Relaxed structures: Au3InSnBi

One point defect at a time was put into Au3InSnBi: Sn vacancy; Au vacancy; H interstitial. The perfect cell has 24 atoms. Its lattice was held, and the atoms relaxed.

Au3InSnBi (R3), relaxed in PBEsol:
{"group": "R3", "cell": {"a": 6.49, "c": 11.2}, "sites": [["Au", "9b", 0.0025, 0.7449, 0.8319], ["Bi", "3a", 0, 0, 0.338], ["In", "3a", 0, 0, 0.6228], ["Sn", "3a", 0, 0, 0.0434]]}

A neutral Sn vacancy in Au3InSnBi (R3), 24-atom cell, relaxed in PBEsol:
{"group": "R3", "cell": {"a": 12.98, "c": 11.2}, "sites": [["Au", "9b", 0.04, 0.6985, 0.1524], ["Au", "9b", 0.0443, 0.218, 0.1386], ["Au", "9b", 0.1268, 0.001, 0.9031], ["Au", "9b", 0.1509, 0.0445, 0.4964], ["Bi", "3a", 0, 0, 0.2672], ["Bi", "9b", 0.024, 0.5139, 0.3319], ["In", "3a", 0, 0, 0.6987], ["In", "9b", 0.1761, 0.8151, 0.9477], ["Sn", "9b", 0.0057, 0.4874, 0.0266]]}

A neutral Au vacancy in Au3InSnBi (R3), 24-atom cell, relaxed in PBEsol:
23
Lattice="-6.4898 3.7469 -3.7334 0 7.4938 3.7334 6.4898 3.7469 -3.7334" pbc="T T T"
Au 0.923 6.098 -5.645
Au 0.803 8.99 -5.59
Au -1.631 7.444 -5.312
Bi -3.299 5.492 -3.867
Bi 3.238 5.672 -3.788
Bi 0.026 11.271 -3.8
In 0.172 7.473 -3.183
Au 4.089 10.785 -2.077
Au 0.839 2.275 -1.88
Au -1.637 3.699 -1.902
Au -4.938 9.466 -1.851
Au -2.42 10.809 -1.943
Au 0.866 5.137 -1.833
Au 1.557 9.458 -1.792
Au 3.998 7.864 -1.741
Sn -3.284 5.409 -0.46
Sn -0.036 11.326 -0.525
Sn 3.215 5.543 -0.4
Bi 0.048 7.498 0.046
In -3.195 9.322 0.334
In 3.312 9.571 0.439
In -0.051 3.775 0.491
Sn -0.167 7.555 3.329

A neutral H interstitial in Au3InSnBi (R3), 24-atom cell, relaxed in PBEsol:
25
Lattice="-6.4898 3.7469 -3.7334 0 7.4938 3.7334 6.4898 3.7469 -3.7334" pbc="T T T"
Au 0.813 6.076 -5.531
Au -1.659 7.558 -5.487
Au 0.856 8.951 -5.532
Bi -3.251 5.649 -3.775
Bi 0.065 11.283 -3.834
Bi 3.299 5.599 -3.75
In 0.072 7.49 -3.187
H -1.519 9.389 -2.235
Au -1.652 3.716 -1.922
Au 0.836 5.149 -1.866
Au 0.849 2.273 -1.837
Au 4.129 7.916 -1.81
Au -4.862 9.36 -1.837
Au 1.67 9.353 -1.842
Au 4.152 10.784 -1.836
Au -2.348 7.871 -1.738
Au -2.362 10.887 -1.678
Sn -3.19 5.565 -0.484
Sn 3.176 5.679 -0.469
Sn 0.147 11.219 -0.495
Bi 0.092 7.462 0.038
In -0.002 3.73 0.462
In 3.315 9.387 0.522
In -3.308 9.304 0.554
Sn 0.026 7.492 3.311
